Relaxed structures: Ag

Shear strain was applied to pure Ag between [1-100] and [0001]. The strain is the decrease of the right angle between them, in hundredths of a radian. Only the atoms relaxed in the strained cells.

Ag (P63/mmc), +2.25% shear strain between [1-100] and [0001], relaxed in PBE (VASP):
{"group": "C2/m", "cell": {"a": 5.057, "b": 2.919, "c": 9.67, "beta": 91.29}, "sites": [["Ag", "2a", 0, 0, 0], ["Ag", "2c", 0, 0, 0.5], ["Ag", "4i", 0.1654, 0.5, 0.25]]}

Ag (P63/mmc), +4.5% shear strain between [1-100] and [0001], relaxed in PBE (VASP):
{"group": "C2/m", "cell": {"a": 5.058, "b": 2.919, "c": 9.671, "beta": 92.58}, "sites": [["Ag", "2a", 0, 0, 0], ["Ag", "2c", 0, 0, 0.5], ["Ag", "4i", 0.1634, 0.5, 0.2501]]}

Ag (P63/mmc), +6.75% shear strain between [1-100] and [0001], relaxed in PBE (VASP):
{"group": "C2/m", "cell": {"a": 5.059, "b": 2.919, "c": 9.675, "beta": 93.87}, "sites": [["Ag", "2a", 0, 0, 0], ["Ag", "2c", 0, 0, 0.5], ["Ag", "4i", 0.1595, 0.5, 0.2503]]}
